Relaxed structures: Ti4PAsBiSb

Biaxial strain was applied to Ti4PAsBiSb in the (001) plane. Positive strain is tensile. Indices refer to the conventional cell of the ordered crystal (P2/m). The atoms and the rest of the lattice relaxed, so that the only stress is the imposed one.

Ti4PAsBiSb (P2/m), relaxed in vdW-DF3-opt1 (Quantum ESPRESSO):
{"group": "P2/m", "cell": {"a": 6.423, "b": 3.658, "c": 6.729, "beta": 108.3}, "sites": [["As", "1f", 0, 0.5, 0.5], ["Bi", "1a", 0, 0, 0], ["P", "1g", 0.5, 0, 0.5], ["Sb", "1e", 0.5, 0.5, 0], ["Ti", "2m", 0.2536, 0, 0.7008], ["Ti", "2n", 0.2849, 0.5, 0.3056]]}

Ti4PAsBiSb (P2/m), relaxed in HISS+SOC (our DFT code):
{"group": "P2/m", "cell": {"a": 6.449, "b": 3.654, "c": 6.679, "beta": 108.71}, "sites": [["As", "1f", 0, 0.5, 0.5], ["Bi", "1a", 0, 0, 0], ["P", "1g", 0.5, 0, 0.5], ["Sb", "1e", 0.5, 0.5, 0], ["Ti", "2m", 0.262, 0, 0.6994], ["Ti", "2n", 0.2859, 0.5, 0.3073]]}

Ti4PAsBiSb (P2/m), -3% biaxial strain in the (001) plane, relaxed in r2SCAN (our DFT code):
{"group": "P2/m", "cell": {"a": 6.289, "b": 3.578, "c": 6.943, "beta": 107.34}, "sites": [["As", "1f", 0, 0.5, 0.5], ["Bi", "1a", 0, 0, 0], ["P", "1g", 0.5, 0, 0.5], ["Sb", "1e", 0.5, 0.5, 0], ["Ti", "2m", 0.255, 0, 0.7017], ["Ti", "2n", 0.2853, 0.5, 0.3056]]}

Ti4PAsBiSb (P2/m), -3% biaxial strain in the (001) plane, relaxed in PBEsol (our DFT code):
{"group": "P2/m", "cell": {"a": 6.212, "b": 3.529, "c": 6.925, "beta": 107.1}, "sites": [["As", "1f", 0, 0.5, 0.5], ["Bi", "1a", 0, 0, 0], ["P", "1g", 0.5, 0, 0.5], ["Sb", "1e", 0.5, 0.5, 0], ["Ti", "2m", 0.2542, 0, 0.7013], ["Ti", "2n", 0.2857, 0.5, 0.3058]]}

Ti4PAsBiSb (P2/m), -3% biaxial strain in the (001) plane, relaxed in HSE06 (our DFT code):
{"group": "P2/m", "cell": {"a": 6.271, "b": 3.551, "c": 6.881, "beta": 107.52}, "sites": [["As", "1f", 0, 0.5, 0.5], ["Bi", "1a", 0, 0, 0], ["P", "1g", 0.5, 0, 0.5], ["Sb", "1e", 0.5, 0.5, 0], ["Ti", "2m", 0.259, 0, 0.7012], ["Ti", "2n", 0.2853, 0.5, 0.3063]]}

Ti4PAsBiSb (P2/m), -3% biaxial strain in the (001) plane, relaxed in HISS+SOC (our DFT code):
{"group": "P2/m", "cell": {"a": 6.255, "b": 3.545, "c": 6.84, "beta": 107.74}, "sites": [["As", "1f", 0, 0.5, 0.5], ["Bi", "1a", 0, 0, 0], ["P", "1g", 0.5, 0, 0.5], ["Sb", "1e", 0.5, 0.5, 0], ["Ti", "2m", 0.2622, 0, 0.7015], ["Ti", "2n", 0.2855, 0.5, 0.3071]]}

Ti4PAsBiSb (P2/m), -1.5% biaxial strain in the (001) plane, relaxed in r2SCAN (our DFT code):
{"group": "P2/m", "cell": {"a": 6.387, "b": 3.633, "c": 6.856, "beta": 107.86}, "sites": [["As", "1f", 0, 0.5, 0.5], ["Bi", "1a", 0, 0, 0], ["P", "1g", 0.5, 0, 0.5], ["Sb", "1e", 0.5, 0.5, 0], ["Ti", "2m", 0.2552, 0, 0.7011], ["Ti", "2n", 0.2853, 0.5, 0.306]]}

Ti4PAsBiSb (P2/m), -1.5% biaxial strain in the (001) plane, relaxed in PBEsol (our DFT code):
{"group": "P2/m", "cell": {"a": 6.308, "b": 3.584, "c": 6.826, "beta": 107.66}, "sites": [["As", "1f", 0, 0.5, 0.5], ["Bi", "1a", 0, 0, 0], ["P", "1g", 0.5, 0, 0.5], ["Sb", "1e", 0.5, 0.5, 0], ["Ti", "2m", 0.2545, 0, 0.7009], ["Ti", "2n", 0.2858, 0.5, 0.306]]}

Ti4PAsBiSb (P2/m), -1.5% biaxial strain in the (001) plane, relaxed in HSE06 (our DFT code):
{"group": "P2/m", "cell": {"a": 6.368, "b": 3.606, "c": 6.792, "beta": 108.03}, "sites": [["As", "1f", 0, 0.5, 0.5], ["Bi", "1a", 0, 0, 0], ["P", "1g", 0.5, 0, 0.5], ["Sb", "1e", 0.5, 0.5, 0], ["Ti", "2m", 0.2591, 0, 0.7004], ["Ti", "2n", 0.2851, 0.5, 0.3063]]}

Ti4PAsBiSb (P2/m), -1.5% biaxial strain in the (001) plane, relaxed in HISS+SOC (our DFT code):
{"group": "P2/m", "cell": {"a": 6.352, "b": 3.6, "c": 6.753, "beta": 108.22}, "sites": [["As", "1f", 0, 0.5, 0.5], ["Bi", "1a", 0, 0, 0], ["P", "1g", 0.5, 0, 0.5], ["Sb", "1e", 0.5, 0.5, 0], ["Ti", "2m", 0.2625, 0, 0.7003], ["Ti", "2n", 0.2856, 0.5, 0.3071]]}

Ti4PAsBiSb (P2/m), +1.5% biaxial strain in the (001) plane, relaxed in r2SCAN (our DFT code):
{"group": "P2/m", "cell": {"a": 6.581, "b": 3.744, "c": 6.701, "beta": 108.87}, "sites": [["As", "1f", 0, 0.5, 0.5], ["Bi", "1a", 0, 0, 0], ["P", "1g", 0.5, 0, 0.5], ["Sb", "1e", 0.5, 0.5, 0], ["Ti", "2m", 0.256, 0, 0.7], ["Ti", "2n", 0.2859, 0.5, 0.3067]]}

Ti4PAsBiSb (P2/m), +1.5% biaxial strain in the (001) plane, relaxed in PBEsol (our DFT code):
{"group": "P2/m", "cell": {"a": 6.5, "b": 3.693, "c": 6.656, "beta": 108.7}, "sites": [["As", "1f", 0, 0.5, 0.5], ["Bi", "1a", 0, 0, 0], ["P", "1g", 0.5, 0, 0.5], ["Sb", "1e", 0.5, 0.5, 0], ["Ti", "2m", 0.2551, 0, 0.6996], ["Ti", "2n", 0.2865, 0.5, 0.307]]}

Ti4PAsBiSb (P2/m), +1.5% biaxial strain in the (001) plane, relaxed in HSE06 (our DFT code):
{"group": "P2/m", "cell": {"a": 6.562, "b": 3.716, "c": 6.645, "beta": 109.06}, "sites": [["As", "1f", 0, 0.5, 0.5], ["Bi", "1a", 0, 0, 0], ["P", "1g", 0.5, 0, 0.5], ["Sb", "1e", 0.5, 0.5, 0], ["Ti", "2m", 0.2599, 0, 0.6991], ["Ti", "2n", 0.2856, 0.5, 0.3069]]}

Ti4PAsBiSb (P2/m), +1.5% biaxial strain in the (001) plane, relaxed in HISS+SOC (our DFT code):
{"group": "P2/m", "cell": {"a": 6.545, "b": 3.71, "c": 6.611, "beta": 109.2}, "sites": [["As", "1f", 0, 0.5, 0.5], ["Bi", "1a", 0, 0, 0], ["P", "1g", 0.5, 0, 0.5], ["Sb", "1e", 0.5, 0.5, 0], ["Ti", "2m", 0.2619, 0, 0.6985], ["Ti", "2n", 0.2863, 0.5, 0.3072]]}

Ti4PAsBiSb (P2/m), +3% biaxial strain in the (001) plane, relaxed in r2SCAN (our DFT code):
{"group": "P2/m", "cell": {"a": 6.63, "b": 3.799, "c": 6.678, "beta": 109.38}, "sites": [["As", "1e", 0.5, 0.5, 0], ["Bi", "1a", 0, 0, 0], ["P", "1g", 0.5, 0, 0.5], ["Sb", "1f", 0, 0.5, 0.5], ["Ti", "2m", 0.3003, 0, 0.7433], ["Ti", "2n", 0.3067, 0.5, 0.2863]]}

Ti4PAsBiSb (P2/m), +3% biaxial strain in the (001) plane, relaxed in PBEsol (our DFT code):
{"group": "P2/m", "cell": {"a": 6.577, "b": 3.747, "c": 6.596, "beta": 109.24}, "sites": [["As", "1e", 0.5, 0.5, 0], ["Bi", "1a", 0, 0, 0], ["P", "1g", 0.5, 0, 0.5], ["Sb", "1f", 0, 0.5, 0.5], ["Ti", "2m", 0.3009, 0, 0.7443], ["Ti", "2n", 0.3072, 0.5, 0.287]]}

Ti4PAsBiSb (P2/m), +3% biaxial strain in the (001) plane, relaxed in vdW-DF3-opt1 (Quantum ESPRESSO):
{"group": "P2/m", "cell": {"a": 6.575, "b": 3.767, "c": 6.616, "beta": 109.35}, "sites": [["As", "1e", 0.5, 0.5, 0], ["Bi", "1a", 0, 0, 0], ["P", "1g", 0.5, 0, 0.5], ["Sb", "1f", 0, 0.5, 0.5], ["Ti", "2m", 0.3004, 0, 0.7455], ["Ti", "2n", 0.3064, 0.5, 0.2857]]}

Ti4PAsBiSb (P2/m), +3% biaxial strain in the (001) plane, relaxed in HSE06 (our DFT code):
{"group": "P2/m", "cell": {"a": 6.576, "b": 3.771, "c": 6.659, "beta": 109.59}, "sites": [["As", "1e", 0.5, 0.5, 0], ["Bi", "1a", 0, 0, 0], ["P", "1g", 0.5, 0, 0.5], ["Sb", "1f", 0, 0.5, 0.5], ["Ti", "2m", 0.3014, 0, 0.7397], ["Ti", "2n", 0.3067, 0.5, 0.286]]}

Ti4PAsBiSb (P2/m), +3% biaxial strain in the (001) plane, relaxed in HISS+SOC (our DFT code):
{"group": "P2/m", "cell": {"a": 6.546, "b": 3.765, "c": 6.642, "beta": 109.72}, "sites": [["As", "1e", 0.5, 0.5, 0], ["Bi", "1a", 0, 0, 0], ["P", "1g", 0.5, 0, 0.5], ["Sb", "1f", 0, 0.5, 0.5], ["Ti", "2m", 0.3025, 0, 0.7379], ["Ti", "2n", 0.307, 0.5, 0.2868]]}

Ti4PAsBiSb (P2/m), +3% biaxial strain in the (001) plane, other dimensions held, relaxed in r2SCAN (our DFT code):
{"group": "P2/m", "cell": {"a": 6.678, "b": 3.799, "c": 6.796, "beta": 108.87}, "sites": [["As", "1f", 0, 0.5, 0.5], ["Bi", "1a", 0, 0, 0], ["P", "1g", 0.5, 0, 0.5], ["Sb", "1e", 0.5, 0.5, 0], ["Ti", "2m", 0.2566, 0, 0.6982], ["Ti", "2n", 0.2873, 0.5, 0.3088]]}

Ti4PAsBiSb (P2/m), +3% biaxial strain in the (001) plane, other dimensions held, relaxed in PBEsol (our DFT code):
{"group": "P2/m", "cell": {"a": 6.596, "b": 3.747, "c": 6.758, "beta": 108.69}, "sites": [["As", "1f", 0, 0.5, 0.5], ["Bi", "1a", 0, 0, 0], ["P", "1g", 0.5, 0, 0.5], ["Sb", "1e", 0.5, 0.5, 0], ["Ti", "2m", 0.2556, 0, 0.6974], ["Ti", "2n", 0.2882, 0.5, 0.3095]]}

Ti4PAsBiSb (P2/m), +3% biaxial strain in the (001) plane, other dimensions held, relaxed in HSE06 (our DFT code):
{"group": "P2/m", "cell": {"a": 6.659, "b": 3.771, "c": 6.735, "beta": 109.05}, "sites": [["As", "1f", 0, 0.5, 0.5], ["Bi", "1a", 0, 0, 0], ["P", "1g", 0.5, 0, 0.5], ["Sb", "1e", 0.5, 0.5, 0], ["Ti", "2m", 0.2608, 0, 0.6973], ["Ti", "2n", 0.2871, 0.5, 0.3091]]}

Ti4PAsBiSb (P2/m), +3% biaxial strain in the (001) plane, other dimensions held, relaxed in HISS+SOC (our DFT code):
{"group": "P2/m", "cell": {"a": 6.642, "b": 3.765, "c": 6.699, "beta": 109.23}, "sites": [["As", "1f", 0, 0.5, 0.5], ["Bi", "1a", 0, 0, 0], ["P", "1g", 0.5, 0, 0.5], ["Sb", "1e", 0.5, 0.5, 0], ["Ti", "2m", 0.2631, 0, 0.6966], ["Ti", "2n", 0.2881, 0.5, 0.3095]]}
